Trigonal Y2TiB6 from first principles

Y2TiB6 was derived from YB2 (P6/mmm) by replacing 33.3% of the Y by Ti in an ordered pattern.

PBEsol: plane-wave DFT (VASP), gave the structure
PET-OMAD-S: machine-learned potential, relaxed for itself

Computing times, on virtual CPUs of a shared Intel Xeon server
Method | k-points | One run
PBEsol (VASP) | 7×7×7 | 1.7 min on 1 CPU
r2SCAN (VASP) | 7×7×7 | 3.9 min on 1 CPU
PET-OMAD-S | n/a | under 1 s on 1 CPU
One run is the wall time to compute the 9-atom cell from scratch, at fixed geometry with those k-points, plus any analysis of its bands, orbitals and charges, which differs between methods.

The thermal expansion is from quasi-harmonic theory to first order, for the perfect crystal. Against 85 measured crystals, PBEsol's mean coefficient was typically 8% off in insulators and 12% in metals, mostly too low, and one time in ten a quarter off or more. The phonons were computed in supercells, with k-meshes of their own and a smearing of 0.3 eV. The learned potential's expansion is only a rough guide: typically 10% off PBEsol's, and at times a third or more. A metal's electrons add a small part, which the learned potential leaves out. The heat capacity is that of harmonic phonons and any free electrons at the static lattice, with the work of expansion. Against 97 measured crystals, PBEsol's heat capacity was typically 1.5% off, and one time in ten 5% or more.

data_Y2TiB6
_symmetry_space_group_name_H-M 'R-3m'
_symmetry_Int_Tables_number 166
_cell_length_a 5.523
_cell_length_b 5.523
_cell_length_c 10.934
_cell_angle_alpha 90
_cell_angle_beta 90
_cell_angle_gamma 120
loop_
_atom_site_label
_atom_site_fract_x
_atom_site_fract_y
_atom_site_fract_z
B1 0 0.3381 0.5
Ti1 0 0 0
Y1 0 0 0.3342

Property | Method and value
Formation energy (eV/atom) | PBEsol gives −0.694
Volume per atom (Å³) | PBEsol gives 10.70, PET-OMAD-S gives 10.70
Mean linear thermal expansion coefficient at 300 K (10⁻⁶/K) | PBEsol gives 6.03, PET-OMAD-S gives 5.64
Heat capacity at constant pressure at 300 K (J/(K·mol of atoms)) | PBEsol gives 17.3, PET-OMAD-S gives 16.9

It has no band gap in PBEsol, and the states at the Fermi level are mainly Ti d, Y d and B p.

At 0 K, PBEsol finds no imaginary vibration at the zone centre. Its PBEsol energy of mixing from YB2 and TiB2 in the P6/mmm structure is +100 meV/atom.